Relaxed structures: TaNb4C5

Biaxial strain was applied to TaNb4C5 in the (0001) plane. Positive strain is tensile. Indices refer to the conventional cell of the ordered crystal (R-3m). On the cubic axes of the simpler crystal in which Nb and Ta aren't told apart, (0001) is of the type {111}. The atoms and the rest of the lattice relaxed, so that the only stress is the imposed one.

TaNb4C5 (R-3m), +1.5% biaxial strain in the (0001) plane, relaxed in PBE (VASP):
{"group": "R-3m", "cell": {"a": 3.216, "c": 38.422}, "sites": [["C", "3a", 0, 0, 0], ["C", "6c", 0, 0, 0.1996], ["C", "6c", 0, 0, 0.4], ["Nb", "6c", 0, 0, 0.0998], ["Nb", "6c", 0, 0, 0.2999], ["Ta", "3b", 0, 0, 0.5]]}

TaNb4C5 (R-3m), +3% biaxial strain in the (0001) plane, relaxed in PBE (VASP):
{"group": "R-3m", "cell": {"a": 3.264, "c": 38.013}, "sites": [["C", "3a", 0, 0, 0], ["C", "6c", 0, 0, 0.1995], ["C", "6c", 0, 0, 0.4], ["Nb", "6c", 0, 0, 0.0998], ["Nb", "6c", 0, 0, 0.2998], ["Ta", "3b", 0, 0, 0.5]]}

TaNb4C5 (R-3m), +4.5% biaxial strain in the (0001) plane, relaxed in PBE (VASP):
{"group": "R-3m", "cell": {"a": 3.311, "c": 37.614}, "sites": [["C", "3a", 0, 0, 0], ["C", "6c", 0, 0, 0.1995], ["C", "6c", 0, 0, 0.3999], ["Nb", "6c", 0, 0, 0.0997], ["Nb", "6c", 0, 0, 0.2997], ["Ta", "3b", 0, 0, 0.5]]}

TaNb4C5 (R-3m), +4.5% biaxial strain in the (0001) plane, other dimensions held, relaxed in PBE (VASP):
{"group": "R-3m", "cell": {"a": 3.311, "c": 38.833}, "sites": [["C", "3a", 0, 0, 0], ["C", "6c", 0, 0, 0.1994], ["C", "6c", 0, 0, 0.4], ["Nb", "6c", 0, 0, 0.0998], ["Nb", "6c", 0, 0, 0.2997], ["Ta", "3b", 0, 0, 0.5]]}
